Relaxed structures: V3PdCu

In V3PdCu, a fraction x of the Cu atoms was replaced by Au. Every composition used one cell of 10 atoms with 2 of these sites, and the atoms and the lattice relaxed.

V3PdCu (Fmm2), relaxed in r2SCAN (our DFT code):
{"group": "Fmm2", "cell": {"a": 4.269, "b": 4.27, "c": 14.462}, "sites": [["Cu", "4a", 0, 0, 0.5993], ["Pd", "4a", 0, 0, 0.2036], ["V", "4a", 0, 0, 0.0029], ["V", "4a", 0, 0, 0.4079], ["V", "4a", 0, 0, 0.8086]]}

V3PdCu (started in Fmm2), relaxed in PBEsol (our DFT code) (doubtful: it relaxed to a cell whose proportions differ from the given one's by over 8%):
{"group": "I4mm", "cell": {"a": 2.999, "c": 14.387}, "sites": [["Cu", "2a", 0, 0, 0.5991], ["Pd", "2a", 0, 0, 0.2036], ["V", "2a", 0, 0, 0.0026], ["V", "2a", 0, 0, 0.4078], ["V", "2a", 0, 0, 0.8091]]}

V3PdCu (started in Fmm2), relaxed in vdW-DF2 (VASP):
{"group": "I4mm", "cell": {"a": 3.09, "c": 15.083}, "sites": [["Cu", "2a", 0, 0, 0.5973], ["Pd", "2a", 0, 0, 0.2057], ["V", "2a", 0, 0, 0.4077], ["V", "2a", 0, 0, 0.8121], ["V", "2a", 0, 0, 0.9994]]}

V3PdCu (Fmm2), relaxed in r2SCAN+SOC (our DFT code):
{"group": "Fmm2", "cell": {"a": 4.269, "b": 4.27, "c": 14.461}, "sites": [["Cu", "4a", 0, 0, 0.5993], ["Pd", "4a", 0, 0, 0.2036], ["V", "4a", 0, 0, 0.0029], ["V", "4a", 0, 0, 0.4079], ["V", "4a", 0, 0, 0.8086]]}

V3PdCu (Fmm2), relaxed in HSE06 (our DFT code):
{"group": "Fmm2", "cell": {"a": 4.248, "b": 4.251, "c": 14.531}, "sites": [["Cu", "4a", 0, 0, 0.5994], ["Pd", "4a", 0, 0, 0.2052], ["V", "4a", 0, 0, 0.4078], ["V", "4a", 0, 0, 0.81], ["V", "4a", 0, 0, 0.9999]]}

V3PdCu (Fmm2), relaxed in HISS (our DFT code):
{"group": "Fmm2", "cell": {"a": 4.23, "b": 4.234, "c": 14.526}, "sites": [["Cu", "4a", 0, 0, 0.5994], ["Pd", "4a", 0, 0, 0.2056], ["V", "4a", 0, 0, 0.4079], ["V", "4a", 0, 0, 0.8104], ["V", "4a", 0, 0, 0.9989]]}

V6Pd2CuAu (Amm2), relaxed in vdW-DF2 (VASP):
{"group": "Amm2", "cell": {"a": 4.349, "b": 4.351, "c": 16.07}, "sites": [["Au", "2a", 0, 0, 0.5948], ["Cu", "2b", 0.5, 0, 0.0955], ["Pd", "2a", 0, 0, 0.2158], ["Pd", "2b", 0.5, 0, 0.7161], ["V", "2a", 0, 0, 0.4038], ["V", "2a", 0, 0, 0.8151], ["V", "2a", 0, 0, 0.9911], ["V", "2b", 0.5, 0, 0.3155], ["V", "2b", 0.5, 0, 0.491], ["V", "2b", 0.5, 0, 0.9061]]}

V6Pd2CuAu (Amm2), relaxed in r2SCAN+SOC (our DFT code):
{"group": "Amm2", "cell": {"a": 4.269, "b": 4.272, "c": 15.141}, "sites": [["Au", "2a", 0, 0, 0.5961], ["Cu", "2b", 0.5, 0, 0.0988], ["Pd", "2a", 0, 0, 0.212], ["Pd", "2b", 0.5, 0, 0.7126], ["V", "2a", 0, 0, 0.404], ["V", "2a", 0, 0, 0.8105], ["V", "2a", 0, 0, 0.9963], ["V", "2b", 0.5, 0, 0.3113], ["V", "2b", 0.5, 0, 0.4961], ["V", "2b", 0.5, 0, 0.907]]}

V6Pd2CuAu (Amm2), relaxed in HSE06 (our DFT code):
{"group": "Amm2", "cell": {"a": 4.233, "b": 4.237, "c": 15.317}, "sites": [["Au", "2a", 0, 0, 0.5955], ["Cu", "2b", 0.5, 0, 0.0992], ["Pd", "2a", 0, 0, 0.2139], ["Pd", "2b", 0.5, 0, 0.7141], ["V", "2a", 0, 0, 0.404], ["V", "2a", 0, 0, 0.812], ["V", "2a", 0, 0, 0.9931], ["V", "2b", 0.5, 0, 0.313], ["V", "2b", 0.5, 0, 0.493], ["V", "2b", 0.5, 0, 0.9067]]}

V6Pd2CuAu (Amm2), relaxed in HISS (our DFT code):
{"group": "Amm2", "cell": {"a": 4.218, "b": 4.224, "c": 15.289}, "sites": [["Au", "2a", 0, 0, 0.5952], ["Cu", "2b", 0.5, 0, 0.0996], ["Pd", "2a", 0, 0, 0.2142], ["Pd", "2b", 0.5, 0, 0.7148], ["V", "2a", 0, 0, 0.4039], ["V", "2a", 0, 0, 0.812], ["V", "2a", 0, 0, 0.9925], ["V", "2b", 0.5, 0, 0.3129], ["V", "2b", 0.5, 0, 0.4925], ["V", "2b", 0.5, 0, 0.9071]]}

V3PdAu (Fmm2), relaxed in r2SCAN (our DFT code):
{"group": "Fmm2", "cell": {"a": 4.281, "b": 4.282, "c": 15.657}, "sites": [["Au", "4a", 0, 0, 0.4038], ["Pd", "4a", 0, 0, 0.7815], ["V", "4a", 0, 0, 0.0091], ["V", "4a", 0, 0, 0.1872], ["V", "4a", 0, 0, 0.5961]]}

V3PdAu (started in Fmm2), relaxed in PBEsol (our DFT code) (doubtful: it relaxed to a cell whose proportions differ from the given one's by over 8%):
{"group": "I4mm", "cell": {"a": 3.003, "c": 15.567}, "sites": [["Au", "2a", 0, 0, 0.5963], ["Pd", "2a", 0, 0, 0.218], ["V", "2a", 0, 0, 0.4037], ["V", "2a", 0, 0, 0.8133], ["V", "2a", 0, 0, 0.9909]]}

V3PdAu (Fmm2), relaxed in vdW-DF2 (VASP):
{"group": "Fmm2", "cell": {"a": 4.376, "b": 4.377, "c": 16.515}, "sites": [["Au", "4a", 0, 0, 0.4059], ["Pd", "4a", 0, 0, 0.7786], ["V", "4a", 0, 0, 0.0134], ["V", "4a", 0, 0, 0.1832], ["V", "4a", 0, 0, 0.5967]]}

V3PdAu (started in Fmm2), relaxed in r2SCAN+SOC (our DFT code):
{"group": "I4mm", "cell": {"a": 3.03, "c": 15.594}, "sites": [["Au", "2a", 0, 0, 0.596], ["Pd", "2a", 0, 0, 0.2181], ["V", "2a", 0, 0, 0.404], ["V", "2a", 0, 0, 0.8126], ["V", "2a", 0, 0, 0.9916]]}

V3PdAu (Fmm2), relaxed in HSE06 (our DFT code):
{"group": "Fmm2", "cell": {"a": 4.254, "b": 4.256, "c": 15.697}, "sites": [["Au", "4a", 0, 0, 0.4041], ["Pd", "4a", 0, 0, 0.7807], ["V", "4a", 0, 0, 0.0106], ["V", "4a", 0, 0, 0.1863], ["V", "4a", 0, 0, 0.5959]]}

V3PdAu (started in Fmm2), relaxed in HISS (our DFT code):
{"group": "I4mm", "cell": {"a": 3.0, "c": 15.65}, "sites": [["Au", "2a", 0, 0, 0.596], ["Pd", "2a", 0, 0, 0.2197], ["V", "2a", 0, 0, 0.4043], ["V", "2a", 0, 0, 0.8135], ["V", "2a", 0, 0, 0.9888]]}
